Relaxed structures: SrAgVO4

In SrAgVO4, one V atom in 4 was replaced by Ti or Mo. All runs used one cell of 28 atoms, in which the atoms and the lattice relaxed.

SrAgVO4 (P21/m), relaxed in HISS:
{"group": "P2_1/m", "cell": {"a": 5.659, "b": 6.065, "c": 6.801, "beta": 112.14}, "sites": [["Ag", "2e", 0.0803, 0.75, 0.4698], ["O", "2e", 0.394, 0.25, 0.5885], ["O", "2e", 0.4754, 0.75, 0.78], ["O", "4f", 0.0967, 0.0307, 0.2268], ["Sr", "2e", 0.2737, 0.75, 0.0493], ["V", "2e", 0.2941, 0.25, 0.3244]]}

Ti substituting for V in SrAgVO4 (P21/m), 1 in 4, spin-polarized, relaxed in PBEsol:
28
Lattice="3.265 0 6.0829 -5.7029 6.1795 -0.0145 -5.7029 -6.1795 -0.0145" pbc="T T T"
Sr -4.314 -4.635 0.103
Sr -4.359 1.545 0.159
O -5.529 -2.902 1.403
O -5.598 -0.192 1.404
O 0.174 -0.188 1.417
O -5.598 3.281 1.404
O -8.808 -1.613 1.627
O -3.105 -1.477 1.641
V -4.755 -1.533 2.111
O -8.624 1.545 2.095
V -4.755 4.622 2.111
O -2.981 1.545 2.247
Ag -6.594 1.545 2.736
Ag -0.783 1.545 2.79
Ag -1.624 -1.628 3.423
Ag -7.326 -1.462 3.409
O -5.057 -1.552 3.789
O -5.057 4.641 3.789
Ti -3.414 -4.635 3.882
V -3.38 1.545 3.907
O -5.08 1.545 4.244
O 0.573 1.545 4.487
O -2.532 -3.252 4.68
O -8.235 0.163 4.666
O -2.638 0.199 4.683
O -2.638 2.891 4.683
Sr -3.818 -1.594 5.925
Sr -3.818 4.684 5.925

Ti substituting for V in SrAgVO4 (P21/m), 1 in 4, spin-polarized, relaxed in r2SCAN (doubtful: it relaxed to a cell whose proportions differ from the given one's by over 8%):
28
Lattice="3.0444 0 6.3415 -5.6061 5.9 0.1397 -5.6061 -5.9 0.1397" pbc="T T T"
Sr -4.136 -4.425 0.364
Sr -4.174 1.475 0.518
O -3.284 -1.338 1.432
O -0.065 -0.115 1.422
O -5.671 -2.835 1.562
O -8.89 -1.612 1.571
O -5.784 -0.126 1.675
O -5.784 3.076 1.675
V -4.83 -1.47 2.187
V -4.83 4.42 2.187
O -8.615 1.475 2.683
O -3.062 1.475 2.743
Ag -0.646 1.475 3.164
Ag -6.533 1.475 3.292
Ag -1.828 -1.477 3.447
Ag -7.434 -1.473 3.587
O -4.857 -1.558 3.876
O -4.857 4.508 3.876
Ti -3.392 -4.425 4.363
V -3.329 1.475 4.415
O -5.003 1.475 4.902
O -2.408 -3.055 5.029
O -2.528 0.134 5.124
O 0.599 1.475 5.077
O -2.528 2.816 5.124
O -8.014 0.105 5.169
Sr -4.035 -1.564 6.184
Sr -4.035 4.514 6.184

Ti substituting for V in SrAgVO4 (P21/m), 1 in 4, spin-polarized, relaxed in HSE06:
28
Lattice="3.2113 0 6.2418 -5.6885 6.1588 0.0277 -5.6885 -6.1588 0.0277" pbc="T T T"
Sr -4.256 -4.619 0.213
Sr -4.321 1.54 0.345
O -5.585 -2.881 1.439
O 0.104 -0.199 1.411
O -8.92 -1.707 1.479
O -3.232 -1.372 1.451
O -5.745 -0.173 1.561
O -5.745 3.253 1.561
V -4.801 -1.509 2.105
V -4.801 4.588 2.105
O -8.623 1.54 2.352
O -3.048 1.54 2.531
Ag -6.615 1.54 3.007
Ag -0.659 1.54 2.971
Ag -7.431 -1.584 3.449
Ag -1.742 -1.495 3.421
O -4.905 -1.603 3.773
O -4.905 4.683 3.773
Ti -3.409 -4.619 4.139
V -3.377 1.54 4.173
O -5.065 1.54 4.536
O -2.435 -3.26 4.812
O -8.124 0.181 4.84
O -2.615 0.205 4.919
O 0.636 1.54 4.852
O -2.615 2.875 4.919
Sr -3.886 -1.643 6.026
Sr -3.886 4.722 6.026

Ti substituting for V in SrAgVO4 (P21/m), 1 in 4, spin-polarized, relaxed in HISS:
28
Lattice="3.1899 0 6.2255 -5.6666 6.107 0.036 -5.6666 -6.107 0.036" pbc="T T T"
Sr -4.227 -4.58 0.223
Sr -4.293 1.527 0.364
O -3.241 -1.336 1.43
O 0.097 -0.195 1.414
O -5.569 -2.858 1.45
O -8.908 -1.718 1.466
O -5.748 -0.166 1.589
O -5.748 3.22 1.589
V -4.789 -1.49 2.102
V -4.789 4.544 2.102
O -8.571 1.527 2.364
O -3.045 1.527 2.554
Ag -6.595 1.527 3.017
Ag -0.655 1.527 2.961
Ag -7.431 -1.589 3.439
Ag -1.765 -1.465 3.403
O -4.862 -1.595 3.757
O -4.862 4.649 3.757
Ti -3.397 -4.58 4.14
V -3.37 1.527 4.185
O -5.05 1.527 4.534
O -2.417 -3.233 4.796
O -8.084 0.179 4.832
O -2.609 0.202 4.924
O 0.638 1.527 4.851
O -2.609 2.852 4.924
Sr -3.887 -1.643 6.016
Sr -3.887 4.696 6.016

Mo substituting for V in SrAgVO4 (P21/m), 1 in 4, spin-polarized, relaxed in PBEsol:
28
Lattice="2.8532 0 6.3791 -5.4993 5.8179 0.2616 -5.4993 -5.8179 0.2616" pbc="T T T"
Sr -4.071 -4.363 0.431
Sr -4.073 1.454 0.719
O -0.068 -0.116 1.26
O -5.568 -2.793 1.522
O -3.175 -1.346 1.585
O -8.675 -1.563 1.846
O -5.665 -0.138 1.809
O -5.665 3.047 1.809
V -4.748 -1.5 2.298
V -4.748 4.409 2.298
O -3.227 -4.363 2.702
O -3.165 1.454 2.977
Ag -0.834 1.454 2.978
Ag -6.371 1.454 3.384
Ag -1.764 -1.262 3.53
Ag -7.263 -1.647 3.791
O -4.874 -1.762 4
O -4.874 4.671 4
Mo -3.526 -4.363 4.489
V -3.357 1.454 4.678
O -2.536 -2.964 5.077
O -8.035 0.055 5.339
O -4.984 1.454 5.288
O -2.542 0.107 5.355
O 0.594 1.454 5.424
O -2.542 2.802 5.355
Sr -4.14 -1.495 6.345
Sr -4.14 4.403 6.345

Mo substituting for V in SrAgVO4 (P21/m), 1 in 4, spin-polarized, relaxed in r2SCAN:
28
Lattice="2.8902 0 6.4389 -5.5408 5.8193 0.2507 -5.5408 -5.8193 0.2507" pbc="T T T"
Sr -4.101 -4.364 0.437
Sr -4.074 1.455 0.733
O -0.121 -0.104 1.306
O -3.254 -1.366 1.532
O -5.662 -2.806 1.556
O -8.795 -1.544 1.783
O -5.727 -0.143 1.813
O -5.727 3.053 1.813
V -4.809 -1.509 2.283
V -4.809 4.419 2.283
O -3.235 -4.364 2.734
O -3.185 1.455 3.026
Ag -0.821 1.455 3.056
Ag -6.371 1.455 3.447
Ag -1.818 -1.349 3.524
Ag -7.359 -1.561 3.775
O -4.87 -1.737 3.985
O -4.87 4.647 3.985
Mo -3.524 -4.364 4.523
V -3.331 1.455 4.73
O -2.514 -2.958 5.137
O -8.054 0.048 5.388
O -2.501 0.109 5.376
O -4.945 1.455 5.375
O -2.501 2.801 5.376
O 0.626 1.455 5.47
Sr -4.166 -1.489 6.36
Sr -4.166 4.399 6.36

Mo substituting for V in SrAgVO4 (P21/m), 1 in 4, spin-polarized, relaxed in HSE06 (doubtful: it relaxed to a cell whose proportions differ from the given one's by over 8%):
28
Lattice="3.1934 0 6.2712 -5.7197 6.1831 0.0625 -5.7197 -6.1831 0.0625" pbc="T T T"
Sr -4.338 -4.637 0.237
Sr -4.351 1.546 0.387
O 0.052 -0.176 1.418
O -5.668 -2.916 1.481
O -3.23 -1.531 1.503
O -5.693 -0.23 1.53
O -5.693 3.322 1.53
O -8.95 -1.56 1.565
V -4.817 -1.575 2.13
V -4.817 4.666 2.13
O -3.105 -4.637 2.417
O -3.228 1.546 2.61
Ag -0.825 1.546 2.868
Ag -6.472 1.546 2.985
Ag -7.448 -1.56 3.513
Ag -1.728 -1.532 3.45
O -4.952 -1.639 3.808
O -4.952 4.731 3.808
Mo -3.509 -4.637 4.159
V -3.418 1.546 4.285
O -2.555 -3.228 4.901
O -2.581 0.207 4.944
O -5.031 1.546 4.863
O 0.606 1.546 4.935
O -2.581 2.884 4.944
O -8.275 0.136 4.963
Sr -3.943 -1.542 6.092
Sr -3.943 4.633 6.092
